Relaxed structures: Ga2Al5PAs6

One point defect at a time was put into Ga2Al5PAs6: Ga-on-Al antisite (site 5 of 5); P-on-Ga antisite (next to 3 As and 1 P). The perfect cell has 28 atoms. Its lattice was held, and the atoms relaxed.

Ga2Al5PAs6 (Cm), relaxed in HSE06:
{"group": "Cm", "cell": {"a": 28.568, "b": 3.996, "c": 5.646, "beta": 101.39}, "sites": [["Al", "2a", 0.072, 0.5, 0.5744], ["Al", "2a", 0.1453, 0, 0.148], ["Al", "2a", 0.2142, 0.5, 0.7008], ["Al", "2a", 0.3566, 0.5, 0.8587], ["Al", "2a", 0.4279, 0, 0.4297], ["As", "2a", 0.0729, 0, 0.3236], ["As", "2a", 0.1442, 0.5, 0.8936], ["As", "2a", 0.2844, 0.5, 0.0329], ["As", "2a", 0.3558, 0, 0.6061], ["As", "2a", 0.4285, 0.5, 0.1794], ["As", "2a", 0.5, 0, 0.7499], ["Ga", "2a", 0.0007, 0, 0.0028], ["Ga", "2a", 0.2832, 0, 0.2857], ["P", "2a", 0.2142, 0, 0.4645]]}

Ga2Al5PAs6 (Cm), relaxed in r2SCAN+D4:
{"group": "Cm", "cell": {"a": 28.405, "b": 3.98, "c": 5.625, "beta": 101.42}, "sites": [["Al", "2a", 0.0719, 0.5, 0.5697], ["Al", "2a", 0.1453, 0, 0.1431], ["Al", "2a", 0.2143, 0.5, 0.7275], ["Al", "2a", 0.3567, 0.5, 0.8548], ["Al", "2a", 0.4279, 0, 0.4264], ["As", "2a", 0.0728, 0, 0.8222], ["As", "2a", 0.1442, 0.5, 0.395], ["As", "2a", 0.2845, 0.5, 0.5352], ["As", "2a", 0.3558, 0, 0.1056], ["As", "2a", 0.4286, 0.5, 0.6778], ["As", "2a", 0.4999, 0, 0.2494], ["Ga", "2a", 0.0007, 0, 0.9987], ["Ga", "2a", 0.2832, 0, 0.2806], ["P", "2a", 0.2143, 0, 0.964]]}

A neutral Ga-on-Al antisite (site 5 of 5) in Ga2Al5PAs6 (Cm), 28-atom cell, relaxed in HSE06:
28
Lattice="1.1179 -3.9961 -5.5344 -1.1179 -3.9961 5.5344 -13.1662 1.9981 -5.5407" pbc="T T T"
As -10.924 -1.997 -6.532
As -6.969 -1.998 -5.72
As -3.122 -1.998 -4.947
Al -9.229 -1.998 -4.757
As -13.444 -3.996 -4.157
As -13.442 0 -4.159
Al -5.336 -5.994 -3.88
Al -5.337 -1.998 -3.881
As -9.487 -3.996 -3.359
As -9.488 0 -3.359
Al -1.413 -1.998 -3.183
P -5.6 -3.996 -2.573
P -5.6 0 -2.573
Al -11.744 -3.996 -2.384
Al -11.745 0 -2.381
As -1.721 -3.993 -1.79
Ga -7.771 -3.996 -1.585
Ga -7.771 0 -1.585
As -12.042 -1.999 -0.998
Al -3.987 -3.997 -0.82
Al -3.987 0.001 -0.82
As -8.086 -1.998 -0.186
Ga -0.018 -3.997 -0.016
As -4.241 -1.998 0.585
Al -10.346 -1.998 0.778
Ga -2.53 -1.998 2.355
As -2.839 -4 3.744
Ga -1.136 -3.995 5.518

A neutral Ga-on-Al antisite (site 5 of 5) in Ga2Al5PAs6 (Cm), 28-atom cell, relaxed in PBEsol:
28
Lattice="1.1163 -3.9916 -5.5217 -1.1163 -3.9916 5.5217 -13.1294 1.9958 -5.5244" pbc="T T T"
As -10.901 -1.995 -6.513
As -6.949 -1.996 -5.711
As -3.114 -1.996 -4.933
Al -9.203 -1.996 -4.743
As -13.403 -3.992 -4.15
Al -5.322 -5.987 -3.867
Al -5.326 -1.996 -3.868
As -9.454 -3.992 -3.345
As -9.456 0 -3.345
Al -1.405 -1.996 -3.175
P -5.588 -3.991 -2.566
P -5.589 0 -2.565
Al -11.71 -3.992 -2.374
Al -11.713 0 -2.372
As -1.714 -3.992 -1.787
Ga -7.746 -3.992 -1.578
Ga -7.748 0 -1.578
As -12.016 -1.997 -0.991
Al -3.977 -3.993 -0.816
Al -3.977 0.002 -0.816
As -8.062 -1.996 -0.189
Ga -0.023 -3.992 -0.017
As -4.226 -1.996 0.589
Al -10.318 -1.996 0.779
As -0.277 -1.996 1.373
Ga -2.519 -1.996 2.352
As -2.83 -3.991 3.735
Ga -1.138 -3.991 5.505

A neutral Ga-on-Al antisite (site 5 of 5) in Ga2Al5PAs6 (Cm), 28-atom cell, relaxed in r2SCAN:
28
Lattice="1.1178 -3.9949 -5.5291 -1.1178 -3.9949 5.5291 -13.1383 1.9974 -5.53" pbc="T T T"
As -10.903 -1.997 -6.521
As -6.955 -1.997 -5.715
As -3.113 -1.997 -4.939
Al -9.21 -1.997 -4.747
As -13.415 -3.995 -4.151
As -13.415 0 -4.153
Al -5.325 -5.992 -3.875
Al -5.327 -1.997 -3.876
As -9.467 -3.995 -3.351
As -9.469 0 -3.351
Al -1.406 -1.997 -3.179
P -5.59 -3.995 -2.568
P -5.59 0 -2.568
Al -11.721 -3.995 -2.375
Al -11.724 0 -2.373
As -1.714 -3.993 -1.789
Ga -7.756 -3.995 -1.581
Ga -7.757 0 -1.581
As -12.02 -1.998 -0.992
Al -3.976 -3.997 -0.815
Al -3.976 0.002 -0.815
As -8.071 -1.998 -0.186
Ga -0.019 -3.996 -0.016
As -4.229 -1.997 0.588
Al -10.326 -1.998 0.782
Ga -2.523 -1.997 2.355
As -2.832 -3.997 3.74
Ga -1.137 -3.993 5.513

A neutral Ga-on-Al antisite (site 5 of 5) in Ga2Al5PAs6 (Cm), 28-atom cell, relaxed in r2SCAN+D4:
28
Lattice="1.114 -3.98 -5.5133 -1.114 -3.98 5.5133 -13.0886 1.99 -5.5132" pbc="T T T"
As -10.862 -1.989 -6.501
As -6.929 -1.99 -5.699
As -3.101 -1.99 -4.925
Al -9.175 -1.99 -4.733
As -13.363 -3.98 -4.138
As -13.364 0 -4.14
Al -5.304 -5.97 -3.863
Al -5.307 -1.99 -3.865
As -9.43 -3.98 -3.341
As -9.433 0 -3.341
Al -1.4 -1.99 -3.169
P -5.569 -3.98 -2.56
P -5.569 0 -2.56
Al -11.677 -3.98 -2.368
Al -11.68 0 -2.365
As -1.708 -3.978 -1.784
Ga -7.727 -3.98 -1.575
Ga -7.728 0 -1.576
As -11.975 -1.991 -0.988
Al -3.961 -3.982 -0.812
Al -3.961 0.002 -0.812
As -8.04 -1.99 -0.185
Ga -0.019 -3.981 -0.017
As -4.213 -1.99 0.587
Al -10.287 -1.99 0.781
Ga -2.513 -1.99 2.349
As -2.822 -3.982 3.73
Ga -1.133 -3.979 5.497

A neutral P-on-Ga antisite (next to 3 As and 1 P) in Ga2Al5PAs6 (Cm), 28-atom cell, relaxed in HSE06:
28
Lattice="1.1179 -3.9961 -5.5344 -1.1179 -3.9961 5.5344 -13.1662 1.9981 -5.5407" pbc="T T T"
As -10.926 -1.983 -6.564
As -6.949 -2.025 -5.689
As -3.133 -2.013 -4.928
Al -9.245 -1.984 -4.79
As -13.44 0.002 -4.158
Al -5.322 -5.984 -3.843
Al -5.331 -2.007 -3.845
As -9.56 -3.997 -3.461
As -9.484 0 -3.369
Al -1.403 -5.986 -3.162
Al -1.426 -2.007 -3.174
P -5.586 0 -2.564
P -5.572 -3.995 -2.508
Al -11.774 -3.998 -2.434
Al -11.743 0.001 -2.388
As -1.723 -3.994 -1.773
P -7.759 -3.995 -1.589
Ga -7.759 0.001 -1.609
As -12.048 -2.014 -1.034
Al -3.97 -3.996 -0.763
Al -3.977 -0.001 -0.809
As -8.062 -1.968 -0.153
Ga -0.007 -3.993 -0.018
As -4.233 -1.984 0.615
Al -10.363 -2.012 0.742
As -0.309 -5.997 1.36
As -2.84 -3.999 3.74
Ga -1.131 -4 5.509

A neutral P-on-Ga antisite (next to 3 As and 1 P) in Ga2Al5PAs6 (Cm), 28-atom cell, relaxed in PBEsol:
28
Lattice="1.1163 -3.9916 -5.5217 -1.1163 -3.9916 5.5217 -13.1294 1.9958 -5.5244" pbc="T T T"
As -10.903 -1.992 -6.53
As -6.934 -2.034 -5.692
As -3.12 -2.011 -4.919
Al -9.211 -1.986 -4.768
As -13.401 0.002 -4.15
Al -5.312 -5.976 -3.845
Al -5.32 -2.006 -3.845
As -9.509 -3.992 -3.412
As -9.453 0.001 -3.359
Al -1.398 -5.979 -3.157
Al -1.415 -2.006 -3.163
P -5.575 0.001 -2.57
P -5.564 -3.991 -2.521
Al -11.735 -3.994 -2.394
Al -11.709 0.002 -2.381
As -1.722 -3.991 -1.766
P -7.739 -3.991 -1.589
Ga -7.734 0.002 -1.612
As -12.022 -2 -1.015
Al -3.97 -3.992 -0.768
Al -3.97 0 -0.813
As -8.047 -1.955 -0.17
Ga -0.015 -3.993 -0.012
As -4.223 -1.981 0.607
Al -10.329 -2.006 0.75
As -0.293 -5.991 1.368
As -2.831 -3.993 3.733
Ga -1.136 -3.991 5.502

A neutral P-on-Ga antisite (next to 3 As and 1 P) in Ga2Al5PAs6 (Cm), 28-atom cell, relaxed in r2SCAN:
28
Lattice="1.1178 -3.9949 -5.5291 -1.1178 -3.9949 5.5291 -13.1383 1.9974 -5.53" pbc="T T T"
As -10.905 -1.99 -6.543
As -6.944 -2.041 -5.682
As -3.118 -2.008 -4.928
Al -9.225 -1.988 -4.77
As -13.411 0.001 -4.152
Al -5.308 -5.984 -3.85
Al -5.316 -2.004 -3.851
As -9.547 -3.995 -3.434
As -9.465 0 -3.361
Al -1.398 -5.986 -3.161
Al -1.419 -2.004 -3.169
P -5.579 0 -2.566
P -5.541 -3.994 -2.528
Al -11.757 -3.997 -2.403
Al -11.721 0.001 -2.38
As -1.711 -3.994 -1.774
P -7.743 -3.994 -1.589
Ga -7.745 0.001 -1.607
As -12.029 -2.006 -1.018
Al -3.955 -3.995 -0.772
Al -3.969 -0.001 -0.808
As -8.059 -1.951 -0.152
Ga -0.008 -3.995 -0.014
As -4.22 -1.987 0.607
Al -10.345 -2.007 0.756
As -0.303 -5.994 1.365
As -2.834 -3.997 3.738
Ga -1.136 -3.996 5.509

A neutral P-on-Ga antisite (next to 3 As and 1 P) in Ga2Al5PAs6 (Cm), 28-atom cell, relaxed in r2SCAN+D4:
28
Lattice="1.114 -3.98 -5.5133 -1.114 -3.98 5.5133 -13.0886 1.99 -5.5132" pbc="T T T"
As -10.864 -1.981 -6.526
As -6.914 -2.033 -5.667
As -3.108 -2.003 -4.91
Al -9.189 -1.979 -4.76
As -13.36 0.002 -4.139
Al -5.29 -5.96 -3.835
Al -5.298 -1.999 -3.836
As -9.509 -3.981 -3.432
As -9.428 0.001 -3.352
Al -1.392 -5.963 -3.15
Al -1.413 -1.998 -3.158
P -5.556 0 -2.558
P -5.529 -3.979 -2.512
Al -11.709 -3.982 -2.401
Al -11.676 0.001 -2.373
As -1.708 -3.979 -1.766
P -7.715 -3.98 -1.582
Ga -7.715 0.001 -1.603
As -11.982 -2 -1.017
Al -3.944 -3.98 -0.763
Al -3.954 -0.001 -0.804
As -8.024 -1.944 -0.152
Ga -0.009 -3.979 -0.015
As -4.206 -1.978 0.609
Al -10.304 -2.001 0.751
As -0.302 -5.973 1.359
As -2.823 -3.982 3.727
Ga -1.13 -3.981 5.492
